Relaxed structures: Sc4Ni3In

In Sc4Ni3In, a fraction x of the In atoms was replaced by Sn. Every composition used one cell of 16 atoms with 2 of these sites, and the atoms and the lattice relaxed.

Sc4Ni3In (C2/m), relaxed in r2SCAN (doubtful: the k-mesh, or the interpolation on it, may be too coarse):
{"group": "C2/m", "cell": {"a": 7.974, "b": 4.613, "c": 7.964, "beta": 109.37}, "sites": [["In", "2d", 0, 0.5, 0.5], ["Ni", "2a", 0, 0, 0], ["Ni", "4i", 0.2447, 0, 0.7349], ["Sc", "4i", 0.1147, 0, 0.3444], ["Sc", "4i", 0.1328, 0.5, 0.8981]]}

Sc4Ni3In (C2/m), relaxed in PBEsol (doubtful: the k-mesh, or the interpolation on it, may be too coarse):
{"group": "C2/m", "cell": {"a": 7.903, "b": 4.572, "c": 7.9, "beta": 109.31}, "sites": [["In", "2d", 0, 0.5, 0.5], ["Ni", "2a", 0, 0, 0], ["Ni", "4i", 0.2444, 0, 0.734], ["Sc", "4i", 0.1149, 0, 0.3447], ["Sc", "4i", 0.1327, 0.5, 0.8977]]}

Sc4Ni3In (C2/m), relaxed in HSEsol+SOC (doubtful: the k-mesh, or the interpolation on it, may be too coarse):
{"group": "C2/m", "cell": {"a": 7.904, "b": 4.574, "c": 7.896, "beta": 109.39}, "sites": [["In", "2d", 0, 0.5, 0.5], ["Ni", "2a", 0, 0, 0], ["Ni", "4i", 0.2433, 0, 0.7303], ["Sc", "4i", 0.1143, 0, 0.3436], ["Sc", "4i", 0.1328, 0.5, 0.898]]}

Sc4Ni3In (C2/m), relaxed in HSE06 (doubtful: the k-mesh, or the interpolation on it, may be too coarse):
{"group": "C2/m", "cell": {"a": 7.989, "b": 4.624, "c": 7.983, "beta": 109.39}, "sites": [["In", "2d", 0, 0.5, 0.5], ["Ni", "2a", 0, 0, 0], ["Ni", "4i", 0.2437, 0, 0.7311], ["Sc", "4i", 0.1143, 0, 0.3437], ["Sc", "4i", 0.1327, 0.5, 0.8978]]}

Sc8Ni6InSn (P2/m), relaxed in PBEsol (doubtful: the k-mesh, or the interpolation on it, may be too coarse):
{"group": "P2/m", "cell": {"a": 7.907, "b": 4.566, "c": 7.915, "beta": 109.55}, "sites": [["In", "1g", 0.5, 0, 0.5], ["Ni", "1a", 0, 0, 0], ["Ni", "1e", 0.5, 0.5, 0], ["Ni", "2m", 0.2448, 0, 0.732], ["Ni", "2n", 0.2558, 0.5, 0.2667], ["Sc", "2m", 0.1156, 0, 0.3443], ["Sc", "2m", 0.3675, 0, 0.1023], ["Sc", "2n", 0.1328, 0.5, 0.8982], ["Sc", "2n", 0.3864, 0.5, 0.6558], ["Sn", "1f", 0, 0.5, 0.5]]}

Sc8Ni6InSn (P2/m), relaxed in HSEsol+SOC (doubtful: the k-mesh, or the interpolation on it, may be too coarse):
{"group": "P2/m", "cell": {"a": 7.906, "b": 4.562, "c": 7.911, "beta": 109.54}, "sites": [["In", "1g", 0.5, 0, 0.5], ["Ni", "1a", 0, 0, 0], ["Ni", "1e", 0.5, 0.5, 0], ["Ni", "2m", 0.2429, 0, 0.7274], ["Ni", "2n", 0.2572, 0.5, 0.271], ["Sc", "2m", 0.1155, 0, 0.3433], ["Sc", "2m", 0.3672, 0, 0.1021], ["Sc", "2n", 0.1327, 0.5, 0.8984], ["Sc", "2n", 0.3868, 0.5, 0.6569], ["Sn", "1f", 0, 0.5, 0.5]]}

Sc8Ni6InSn (P2/m), relaxed in HSE06 (doubtful: the k-mesh, or the interpolation on it, may be too coarse):
{"group": "P2/m", "cell": {"a": 7.994, "b": 4.61, "c": 7.998, "beta": 109.57}, "sites": [["In", "1g", 0.5, 0, 0.5], ["Ni", "1a", 0, 0, 0], ["Ni", "1e", 0.5, 0.5, 0], ["Ni", "2m", 0.2436, 0, 0.7288], ["Ni", "2n", 0.2574, 0.5, 0.2697], ["Sc", "2m", 0.1156, 0, 0.3435], ["Sc", "2m", 0.3672, 0, 0.1024], ["Sc", "2n", 0.1325, 0.5, 0.8981], ["Sc", "2n", 0.3866, 0.5, 0.6567], ["Sn", "1f", 0, 0.5, 0.5]]}

Sc4Ni3Sn (C2/m), relaxed in r2SCAN (doubtful: the k-mesh, or the interpolation on it, may be too coarse):
{"group": "C2/m", "cell": {"a": 7.982, "b": 4.601, "c": 7.981, "beta": 109.52}, "sites": [["Ni", "2a", 0, 0, 0], ["Ni", "4i", 0.2442, 0, 0.7338], ["Sc", "4i", 0.1147, 0, 0.3436], ["Sc", "4i", 0.1329, 0.5, 0.8988], ["Sn", "2d", 0, 0.5, 0.5]]}

Sc4Ni3Sn (C2/m), relaxed in PBEsol (doubtful: the k-mesh, or the interpolation on it, may be too coarse):
{"group": "C2/m", "cell": {"a": 7.912, "b": 4.559, "c": 7.918, "beta": 109.52}, "sites": [["Ni", "2a", 0, 0, 0], ["Ni", "4i", 0.2433, 0, 0.7316], ["Sc", "4i", 0.1149, 0, 0.3439], ["Sc", "4i", 0.1327, 0.5, 0.8984], ["Sn", "2d", 0, 0.5, 0.5]]}

Sc4Ni3Sn (C2/m), relaxed in HSEsol+SOC (doubtful: the k-mesh, or the interpolation on it, may be too coarse):
{"group": "C2/m", "cell": {"a": 7.9, "b": 4.557, "c": 7.916, "beta": 109.48}, "sites": [["Ni", "2a", 0, 0, 0], ["Ni", "4i", 0.2415, 0, 0.7263], ["Sc", "4i", 0.1145, 0, 0.3429], ["Sc", "4i", 0.1328, 0.5, 0.8985], ["Sn", "2d", 0, 0.5, 0.5]]}

Sc4Ni3Sn (C2/m), relaxed in HSE06 (doubtful: the k-mesh, or the interpolation on it, may be too coarse):
{"group": "C2/m", "cell": {"a": 7.988, "b": 4.603, "c": 8.003, "beta": 109.51}, "sites": [["Ni", "2a", 0, 0, 0], ["Ni", "4i", 0.2419, 0, 0.7283], ["Sc", "4i", 0.1147, 0, 0.3433], ["Sc", "4i", 0.1327, 0.5, 0.8982], ["Sn", "2d", 0, 0.5, 0.5]]}
